Cu4P6N12O (I-43m)

This crystal was modelled from Zn4P6N12O (I-43m) by replacing Zn by Cu.

Method
VASP relaxed the cell in r2SCAN, with PBE PAW potentials (N, O, P, Cu), a 520 eV cutoff, Gaussian smearing of 0.1 eV. That geometry also served for PBEsol+SOC (VASP). A copy was also relaxed with PBEsol (VASP) and the machine-learned potential PET-OMat-S.

Computing times, on virtual CPUs of a shared Intel Xeon server
Method | k-points | One run
r2SCAN (VASP) | 5×5×5 | not given
PBEsol (VASP) | 5×5×5 | not given
PBEsol+SOC (VASP) | 5×5×5 | not given
PET-OMat-S | n/a | under 1 s on 1 CPU
PBEsol+DMFT (w2dynamics) | 6×6×6 | 11 min on 8 CPUs
One run is the wall time to compute the 23-atom cell from scratch, at fixed geometry with those k-points, plus any analysis of its bands, orbitals and charges, which differs between methods. DMFT's k-points and times are for primitive cells, which can have fewer atoms, and one run covers its bands and all the iterations of its loop.

The formation energy's elemental references include orthorhombic P. The density of states is a broadened average over interpolated bands, and can be 20% or more from the value at the Fermi level itself. The spins were started parallel, and another order may lie lower.

Structure
The crystal is cubic, I-43m (No. 217), with a = 7.982 Å. Its sites are N 24g (0.100, 0.364, 0.364); O 2a (0, 0, 0); P 12d (0, 1/4, 1/2); Cu 8c (0.355, 0.355, 0.355).

Properties
Property | r2SCAN | PBEsol | PBEsol+SOC | PET-OMat-S
Formation energy (eV/atom) | −0.365 | −0.307 | n/a | n/a
Spin moment per atom (μB) | 0.17 | 0.17 | 0.17 | n/a
Volume per atom (Å³) | 11.05 | 11.03 | n/a | 11.27
Bulk modulus (GPa) | n/a | n/a | n/a | 143
Density of states within 0.4 eV of E_F (states/eV per atom) | 0.40 | 0.52 | 0.52 | n/a

It has no band gap in r2SCAN, and the states at the Fermi level are mainly Cu d and N p. BEEF-vdW in the program VASP disagrees on the formation energy, giving −0.147 eV/atom. The hybrid HSE06 in the program VASP has no result, as it failed a test of convergence. Dynamical mean-field theory (PBEsol+DMFT in w2dynamics; U = 9.4 eV and J = 0.98 eV on Cu d; a static U of 6 eV on N p and 8 eV on O p and 2 eV on P p) describes the paramagnet at 600 K. Such results depend on U and J, and a gap is typically 0.6 eV off. The paramagnet is an insulator, whose states are 33% Cu d just below the gap and 91% just above. It has a gap of about 3.6 eV and unscreened d moments of up to 0.9 μB.

Stability
At 0 K, PET-OMat-S finds no imaginary vibration at the zone centre.